Relaxed structures: Pd5Sn2

Films of Pd5Sn2 were cut with (010) or (110) faces. Each has the bulk's composition, and bare surfaces. Indices refer to the conventional cell of the ordered crystal (Ibam). The in-plane lattice was held at the bulk's, and all atoms relaxed.

Pd5Sn2 (Ibam), relaxed in PBEsol:
{"group": "Ibam", "cell": {"a": 6.501, "b": 12.462, "c": 5.673}, "sites": [["Pd", "4a", 0, 0, 0.25], ["Pd", "8g", 0, 0.2295, 0.25], ["Pd", "8j", 0.1919, 0.3969, 0.5], ["Sn", "8j", 0.2176, 0.3824, 0]]}

Pd5Sn2 (Ibam), relaxed in r2SCAN+D3(BJ)-ATM:
{"group": "Ibam", "cell": {"a": 6.522, "b": 12.546, "c": 5.681}, "sites": [["Pd", "4a", 0, 0, 0.25], ["Pd", "8g", 0, 0.2303, 0.25], ["Pd", "8j", 0.1867, 0.4001, 0.5], ["Sn", "8j", 0.2207, 0.3811, 0]]}

The (010) surface of Pd5Sn2 (Ibam), 12.5 Å film, relaxed in r2SCAN:
28
Lattice="5.7019 0 0 0 6.5395 0 0 0 24.9523" pbc="T T F"
Pd 1.425 3.27 6.6
Pd 4.276 3.27 6.6
Sn 2.851 1.433 7.874
Sn 0 5.107 7.874
Pd 0 1.158 7.997
Pd 2.851 5.382 7.997
Pd 1.425 3.27 9.346
Pd 4.276 3.27 9.346
Pd 2.851 1.204 10.635
Pd 0 5.336 10.635
Sn 0 1.442 10.783
Sn 2.851 5.098 10.783
Pd 1.425 3.27 12.198
Pd 4.276 3.27 12.198
Pd 1.425 0 12.754
Pd 4.276 0 12.754
Sn 2.851 1.828 14.169
Sn 0 4.712 14.169
Pd 0 2.066 14.317
Pd 2.851 4.473 14.317
Pd 1.425 0 15.606
Pd 4.276 0 15.606
Pd 2.851 2.112 16.955
Pd 0 4.428 16.955
Sn 0 1.837 17.078
Sn 2.851 4.703 17.078
Pd 1.425 0 18.352
Pd 4.276 0 18.352

The (010) surface of Pd5Sn2 (Ibam), 12.5 Å film, relaxed in PBEsol:
28
Lattice="5.6734 0 0 0 6.5001 0 0 0 24.9523" pbc="T T F"
Pd 1.418 3.25 6.666
Pd 4.255 3.25 6.666
Sn 2.837 1.395 7.927
Sn 0 5.105 7.927
Pd 0 1.186 8.023
Pd 2.837 5.314 8.023
Pd 1.418 3.25 9.38
Pd 4.255 3.25 9.38
Pd 2.837 1.232 10.681
Pd 0 5.269 10.681
Sn 0 1.41 10.793
Sn 2.837 5.09 10.793
Pd 1.418 3.25 12.198
Pd 4.255 3.25 12.198
Pd 1.418 0 12.755
Pd 4.255 0 12.755
Sn 2.837 1.84 14.159
Sn 0 4.66 14.159
Pd 0 2.018 14.271
Pd 2.837 4.482 14.271
Pd 1.418 0 15.572
Pd 4.255 0 15.572
Pd 2.837 2.064 16.929
Pd 0 4.436 16.929
Sn 0 1.855 17.026
Sn 2.837 4.645 17.026
Pd 1.418 0 18.286
Pd 4.255 0 18.286

The (110) surface of Pd5Sn2 (Ibam), 11.5 Å film, relaxed in r2SCAN:
28
Lattice="7.647 0.0119 0 -2.134 5.2875 0 0 0 23.5042" pbc="T T F"
Pd 3.147 1.27 6.589
Sn 2.286 3.997 6.66
Pd -0.136 3.02 7.527
Sn 0.811 0.327 7.65
Pd 5.758 0.801 7.699
Pd 4.701 3.42 7.699
Pd 2.23 2.437 8.911
Pd 1.162 5.081 8.911
Sn 4.71 1.901 9.922
Pd -0.183 1.439 9.983
Pd -1.267 4.124 9.983
Pd 3.558 4.511 10.291
Sn 1.096 3.517 11.197
Pd 2.445 0.987 11.296
Pd 6.002 2.422 12.208
Sn 5.216 5.18 12.307
Pd 2.754 4.186 13.213
Pd 0.983 1.958 13.521
Pd -0.067 4.561 13.521
Sn 3.736 1.508 13.583
Pd 6.217 0.973 14.593
Pd 5.15 3.615 14.593
Pd 2.688 2.608 15.805
Pd 1.611 5.276 15.805
Sn -0.011 3.07 15.854
Pd 0.935 0.378 15.977
Sn 4.027 4.7 16.844
Pd 5.299 2.139 16.915

The (110) surface of Pd5Sn2 (Ibam), 11.5 Å film, relaxed in PBEsol:
28
Lattice="7.5783 -0.0004 0 -2.1234 5.261 0 0 0 23.5042" pbc="T T F"
Pd 3.125 1.261 6.635
Sn 2.241 3.963 6.677
Sn 0.785 0.317 7.649
Pd -0.166 2.992 7.573
Pd 5.682 0.784 7.743
Pd 4.634 3.38 7.743
Pd 2.191 2.414 8.931
Pd 1.129 5.044 8.931
Pd -0.198 1.426 9.981
Sn 4.645 1.875 9.978
Pd -1.277 4.097 9.981
Pd 3.514 4.477 10.281
Sn 1.078 3.494 11.21
Pd 2.366 0.955 11.286
Pd 5.999 2.421 12.218
Sn 5.164 5.143 12.294
Pd 2.728 4.16 13.223
Sn 3.72 1.501 13.526
Pd 0.986 1.951 13.523
Pd -0.06 4.541 13.523
Pd 6.175 0.962 14.573
Pd 5.113 3.594 14.573
Pd 2.683 2.592 15.761
Pd 1.608 5.258 15.761
Pd 0.953 0.385 15.931
Sn 0.002 3.06 15.855
Sn 4.001 4.674 16.827
Pd 5.24 2.115 16.869

The (110) surface of Pd5Sn2 (Ibam), 11.5 Å film, relaxed in r2SCAN+D3(BJ)-ATM:
28
Lattice="7.619 0.0121 0 -2.1261 5.2678 0 0 0 23.5042" pbc="T T F"
Pd 3.132 1.264 6.594
Sn 2.272 3.98 6.661
Pd -0.142 3.006 7.531
Sn 0.803 0.324 7.651
Pd 5.731 0.796 7.713
Pd 4.678 3.405 7.713
Pd 2.217 2.426 8.917
Pd 1.154 5.06 8.917
Sn 4.686 1.891 9.938
Pd -0.188 1.432 9.984
Pd -1.267 4.107 9.984
Pd 3.54 4.492 10.3
Sn 1.087 3.502 11.201
Pd 2.426 0.979 11.296
Pd 5.99 2.418 12.209
Sn 5.202 5.163 12.303
Pd 2.75 4.173 13.204
Pd 0.985 1.953 13.52
Pd -0.062 4.546 13.52
Sn 3.73 1.505 13.566
Pd 6.199 0.97 14.587
Pd 5.136 3.605 14.587
Pd 2.685 2.6 15.791
Pd 1.612 5.26 15.791
Sn -0.006 3.06 15.853
Pd 0.939 0.379 15.973
Sn 4.018 4.684 16.843
Pd 5.284 2.133 16.91
